Relaxed structures: BaVS3

Hydrostatic pressure was applied to BaVS3. The atoms and the lattice relaxed at each pressure.

BaVS3 (Pm-3m), spin-polarized, unstable to distortion according to a learned potential, relaxed in PBEsol (GPAW):
{"group": "Pm-3m", "cell": {"a": 4.671}, "sites": [["Ba", "1a", 0, 0, 0], ["S", "3c", 0, 0.5, 0.5], ["V", "1b", 0.5, 0.5, 0.5]]}

BaVS3 (Pm-3m), spin-polarized, unstable to distortion according to a learned potential, relaxed in mBEEF (VASP) (doubtful):
{"group": "Pm-3m", "cell": {"a": 4.775}, "sites": [["Ba", "1a", 0, 0, 0], ["S", "3c", 0, 0.5, 0.5], ["V", "1b", 0.5, 0.5, 0.5]]}

BaVS3 (Pm-3m), at 2 GPa, spin-polarized, relaxed in PBEsol (GPAW):
{"group": "Pm-3m", "cell": {"a": 4.638}, "sites": [["Ba", "1a", 0, 0, 0], ["S", "3c", 0, 0.5, 0.5], ["V", "1b", 0.5, 0.5, 0.5]]}

BaVS3 (Pm-3m), at 2 GPa, spin-polarized, relaxed in r2SCAN (VASP) (doubtful):
{"group": "Pm-3m", "cell": {"a": 4.709}, "sites": [["Ba", "1a", 0, 0, 0], ["S", "3c", 0, 0.5, 0.5], ["V", "1b", 0.5, 0.5, 0.5]]}

BaVS3 (Pm-3m), at 2 GPa, spin-polarized, relaxed in mBEEF (VASP) (doubtful):
{"group": "Pm-3m", "cell": {"a": 4.733}, "sites": [["Ba", "1a", 0, 0, 0], ["S", "3c", 0, 0.5, 0.5], ["V", "1b", 0.5, 0.5, 0.5]]}

BaVS3 (Pm-3m), at 4 GPa, spin-polarized, relaxed in PBEsol (GPAW):
{"group": "Pm-3m", "cell": {"a": 4.607}, "sites": [["Ba", "1a", 0, 0, 0], ["S", "3c", 0, 0.5, 0.5], ["V", "1b", 0.5, 0.5, 0.5]]}

BaVS3 (Pm-3m), at 4 GPa, spin-polarized, relaxed in r2SCAN (VASP) (doubtful):
{"group": "Pm-3m", "cell": {"a": 4.671}, "sites": [["Ba", "1a", 0, 0, 0], ["S", "3c", 0, 0.5, 0.5], ["V", "1b", 0.5, 0.5, 0.5]]}

BaVS3 (Pm-3m), at 4 GPa, spin-polarized, relaxed in mBEEF (VASP) (doubtful):
{"group": "Pm-3m", "cell": {"a": 4.696}, "sites": [["Ba", "1a", 0, 0, 0], ["S", "3c", 0, 0.5, 0.5], ["V", "1b", 0.5, 0.5, 0.5]]}

BaVS3 (Pm-3m), at 6 GPa, spin-polarized, relaxed in PBEsol (GPAW):
{"group": "Pm-3m", "cell": {"a": 4.579}, "sites": [["Ba", "1a", 0, 0, 0], ["S", "3c", 0, 0.5, 0.5], ["V", "1b", 0.5, 0.5, 0.5]]}

BaVS3 (Pm-3m), at 6 GPa, spin-polarized, relaxed in r2SCAN (VASP) (doubtful):
{"group": "Pm-3m", "cell": {"a": 4.639}, "sites": [["Ba", "1a", 0, 0, 0], ["S", "3c", 0, 0.5, 0.5], ["V", "1b", 0.5, 0.5, 0.5]]}

BaVS3 (Pm-3m), at 6 GPa, spin-polarized, relaxed in mBEEF (VASP) (doubtful):
{"group": "Pm-3m", "cell": {"a": 4.662}, "sites": [["Ba", "1a", 0, 0, 0], ["S", "3c", 0, 0.5, 0.5], ["V", "1b", 0.5, 0.5, 0.5]]}
